Relaxed structures: Ba2InTaO6

The amount of Ca in Ba2InTaO6 was varied, by putting it in place of one Ba atom in cells of 40 and 20 atoms. In each cell the atoms and the lattice relaxed.

Ba2InTaO6 (Fm-3m), relaxed in HSE06:
{"group": "Fm-3m", "cell": {"a": 8.29}, "sites": [["Ba", "8c", 0.25, 0.25, 0.25], ["In", "4a", 0, 0, 0], ["O", "24e", 0, 0, 0.2606], ["Ta", "4b", 0, 0, 0.5]]}

Ca substituting for Ba in Ba2InTaO6 (Fm-3m), 12.5% Ca, relaxed in HSE06:
40
Lattice="-8.2788 -0.0164 0.0115 -0.0115 -0.0072 8.2695 0.0163 8.2561 -0.0072" pbc="T T T"
In -8.274 -0.016 0.016
O -6.127 0.039 0.02
Ta -8.251 4.098 0.026
O -6.264 4.066 0.024
O -1.96 4.083 0.042
O -2.167 0.032 0.054
O -8.167 2.123 0.196
O -4.124 6.286 0.186
Ca -6.003 2.076 1.628
O -4.256 0.252 1.979
O -8.245 4.237 1.996
Ba -2.044 2.053 2.08
O -4.265 3.859 2.144
Ba -6.206 6.178 2.079
Ba -2.019 6.182 2.093
O -8.261 8.107 2.161
O -4.118 6.084 3.938
Ta -8.268 -0.008 4.128
In -4.163 -0.003 4.112
O -0.012 1.966 4.057
In -8.263 4.087 4.129
Ta -4.162 4.09 4.117
O -2.164 4.105 4.068
O -1.986 8.247 4.099
O -6.123 4.148 4.216
O -0.019 6.262 4.24
O -6.292 8.186 4.2
O -4.132 2.136 4.335
O -0.053 0.089 6.125
Ba -6.227 2.037 6.15
O -4.094 4.283 6.11
Ba -2.078 2.053 6.179
Ba -6.22 6.17 6.186
Ba -2.04 6.181 6.155
O -0.024 3.995 6.301
O -4.123 8.101 6.296
O -4.215 1.979 8.146
O -8.256 6.073 8.175
Ta -4.148 -0.015 8.267
In -4.118 4.132 8.255

Ca substituting for Ba in Ba2InTaO6 (Fm-3m), 12.5% Ca, relaxed in PBEsol:
40
Lattice="-8.273 -0.0189 0.0117 -0.0117 -0.0073 8.2385 0.0189 8.2299 -0.0073" pbc="T T T"
In -8.268 -0.018 0.018
Ta -8.243 4.082 0.027
O -6.255 4.063 0.012
O -2.163 0.046 0.064
O -1.956 4.051 0.055
O -4.104 6.263 0.247
O -8.13 2.113 0.264
Ca -5.99 2.071 1.594
O -4.273 0.32 1.971
O -8.232 4.286 1.991
Ba -2.042 2.045 2.073
O -4.285 3.781 2.134
Ba -6.199 6.157 2.07
Ba -2.006 6.162 2.087
O -8.254 8.016 2.153
O -4.108 6.065 3.862
O -0.003 1.96 3.989
O -2.161 4.086 4.037
Ta -8.264 -0.013 4.113
In -4.162 -0.004 4.092
O -2.004 -0.008 4.084
In -8.256 4.07 4.114
Ta -4.159 4.078 4.101
O -6.119 4.146 4.223
O -6.285 8.142 4.201
O -0.026 6.24 4.28
O -4.127 2.127 4.384
O -0.068 0.14 6.105
Ba -6.23 2.025 6.121
O -4.073 4.331 6.088
Ba -2.032 6.164 6.131
Ba -2.082 2.045 6.155
Ba -6.214 6.148 6.165
O -0.039 3.926 6.277
O -4.108 8.016 6.268
O -4.226 1.973 8.054
O -8.259 6.05 8.089
O -6.135 0.016 8.245
Ta -4.145 -0.018 8.234
In -4.11 4.121 8.224

Ca substituting for Ba in Ba2InTaO6 (Fm-3m), 25% Ca, relaxed in HSE06:
20
Lattice="-0.0031 4.1146 -4.1065 0.0018 4.1134 4.1053 8.2235 -0.0014 0.0049" pbc="T T T"
Ta 4.059 4.123 -4.083
O 2.114 4.284 -3.742
O 4.292 4.253 -2.116
Ba 2.039 2.039 -2.032
Ba 6.151 2.136 -2.034
Ca 2.043 6.007 -2.02
O 8.008 4.254 -1.95
O 1.964 4.261 -0.326
O 4.112 1.981 -0.138
O 8.221 2.151 -0.139
In 0.006 0.005 -0.004
Ta 0.018 4.121 0.013
In 4.076 4.116 0.042
O 8.215 6.095 0.174
O 4.057 6.266 0.171
O 6.255 4.138 0.251
O 0.344 3.873 1.968
Ba 6.155 2.079 2.072
O 3.737 3.873 2.174
O 6.051 4.119 3.899

Ca substituting for Ba in Ba2InTaO6 (Fm-3m), 25% Ca, relaxed in PBEsol:
20
Lattice="-0.0025 4.1082 -4.0892 0.0003 4.107 4.088 8.2034 -0.0022 0.0028" pbc="T T T"
Ta 4.05 4.117 -4.065
O 2.109 4.297 -3.691
O 4.318 4.256 -2.105
Ba 2.035 2.035 -2.022
Ba 6.137 2.143 -2.03
Ca 2.036 6.015 -2.005
O 7.953 4.26 -1.946
O 1.96 4.26 -0.362
O 4.113 1.977 -0.166
O 8.191 2.145 -0.168
Ta 0.017 4.114 0.013
In 4.065 4.109 0.046
O 8.196 6.085 0.197
O 4.042 6.252 0.193
O 6.238 4.136 0.284
O 0.385 3.827 1.959
Ba 6.138 2.081 2.06
O 3.683 3.829 2.164
O 6.035 4.108 3.847
In 0.008 4.113 4.08

Ca substituting for Ba in Ba2InTaO6 (Fm-3m), 25% Ca, relaxed in r2SCAN:
20
Lattice="-0.0032 4.1246 -4.112 0.0012 4.1233 4.1106 8.2313 -0.002 0.0044" pbc="T T T"
Ta 4.06 4.133 -4.087
O 2.114 4.302 -3.745
O 4.293 4.248 -2.117
Ba 2.041 2.048 -2.034
Ba 6.157 2.136 -2.038
O 8.018 4.25 -1.955
Ca 2.044 6.027 -2.016
O 1.968 4.269 -0.329
O 4.119 1.986 -0.126
O 8.227 2.155 -0.127
In 0.006 0.006 -0.004
Ta 0.02 4.13 0.013
In 4.08 4.126 0.042
O 6.259 4.154 0.248
O -0.002 6.112 0.153
O 4.051 6.279 0.154
O 0.345 3.89 1.972
Ba 6.16 2.08 2.074
O 3.738 3.89 2.175
O 6.057 4.128 3.908
